Computed properties of Al5P4Sb (R3m)

Al5P4Sb was built from In5P4Sb (R3m; itself made from InP by substitution) by replacing In by Al.

r2SCAN: meta-GGA DFT (our DFT code), gave the structure
HSE06: hybrid DFT (VASP), at the r2SCAN geometry

Computing times, on virtual CPUs of a shared AMD EPYC server
Method | k-points | One run
r2SCAN (our DFT code) | 10×10×10 | 2.5 min on 1 CPU
mBEEF (VASP) | 10×10×10 | not given
HISS (our DFT code) | 5×5×5 | 65 s on 2 CPUs
HSE06 (VASP) | 5×5×5 | not given
One run is the wall time to compute the 10-atom cell from scratch, at fixed geometry with those k-points, plus any analysis of its bands, orbitals and charges, which differs between methods.

Spin-orbit coupling is left out of the properties listed below, though the crystal holds Sb. The formation energy's elemental references include orthorhombic P. For the thermal conductivity, force constants were fitted to randomly displaced supercells, with k-meshes of their own, for the phonons' Boltzmann equation with three-phonon, four-phonon and isotope scattering. The crystal is perfect, ordered and at its 0 K volume, and conduction and scattering by electrons are left out. With r2SCAN or PBEsol, half of about 90 measured crystals came within a fifth and nine in ten within a factor of 2, not counting the softest and most anharmonic, for which no value is given. Where a gap was too narrow for Born charges, long-range dipole forces are left out, which in tests changed a value by up to about 10%. A random alloy can conduct several times less than an ordered one, and tens of times less if its masses differ widely. A learned potential lacks long-range dipole forces, and is typically 10 to 25% from DFT.

The crystal is trigonal (R3m). Its primitive cell in JSON:
{"lattice_angstrom": [[-3.9654, 0.0, 0.0], [1.9827, -3.4341, 0.0], [1.9827, 1.1447, 16.2589]], "species": ["P", "P", "P", "P", "Al", "Al", "Al", "Al", "Al", "Sb"], "fractional": [[0.8973, 0.9487, 0.846], [0.1025, 0.5512, 0.6537], [0.3075, 0.1538, 0.4613], [0.692, 0.346, 0.038], [0.9948, 0.9974, 0.9921], [0.1998, 0.5999, 0.7998], [0.405, 0.2025, 0.6075], [0.6103, 0.8051, 0.4154], [0.789, 0.3945, 0.1835], [0.5018, 0.7509, 0.2526]]}

Property | Method and value
Band gap (eV) | r2SCAN gives 0.27, HSE06 gives 0.58
Formation energy (eV/atom) | r2SCAN gives −0.595
Volume per atom (Å³) | r2SCAN gives 22.14
Mean lattice thermal conductivity at 300 K (W/(m K)) | r2SCAN gives 36.8

The machine-learned potential PET-OMat-S disagrees on the mean lattice thermal conductivity at 300 K, giving 25.2 W/(m K). PBEsol in our DFT code disagrees on the mean lattice thermal conductivity at 300 K, giving 25.7 W/(m K).

At 0 K, r2SCAN finds no imaginary vibration at the zone centre.